Relaxed structures: Sc2GaN3

Hydrostatic pressure was applied to Sc2GaN3. The atoms and the lattice relaxed at each pressure.

Sc2GaN3 (Immm), at 5 GPa, relaxed in PBE (VASP):
{"group": "Immm", "cell": {"a": 3.12, "b": 4.475, "c": 9.251}, "sites": [["Ga", "2a", 0, 0, 0], ["N", "2d", 0, 0.5, 0], ["N", "4j", 0, 0.5, 0.3378], ["Sc", "4i", 0, 0, 0.3342]]}

Sc2GaN3 (Immm), at 10 GPa, relaxed in PBE (VASP):
{"group": "Immm", "cell": {"a": 3.099, "b": 4.439, "c": 9.185}, "sites": [["Ga", "2a", 0, 0, 0], ["N", "2d", 0, 0.5, 0], ["N", "4j", 0, 0.5, 0.3379], ["Sc", "4i", 0, 0, 0.3341]]}

Sc2GaN3 (Immm), at 20 GPa, relaxed in PBE (VASP):
{"group": "Immm", "cell": {"a": 3.062, "b": 4.377, "c": 9.068}, "sites": [["Ga", "2a", 0, 0, 0], ["N", "2d", 0, 0.5, 0], ["N", "4j", 0, 0.5, 0.3382], ["Sc", "4i", 0, 0, 0.3338]]}
